Relaxed structures: Ba2ZrHfO6

The crystal structure of Ba2ZrHfO6 was changed from P4/mmm to P4mm, R3m or Pmmm. The composition was held, and the atoms and the lattice relaxed within each structure's symmetry.

Ba2ZrHfO6 (Fm-3m), relaxed in PBE (VASP):
{"group": "Fm-3m", "cell": {"a": 8.437}, "sites": [["Ba", "8c", 0.25, 0.25, 0.25], ["Hf", "4a", 0, 0, 0], ["O", "24e", 0, 0, 0.2488], ["Zr", "4b", 0, 0, 0.5]]}
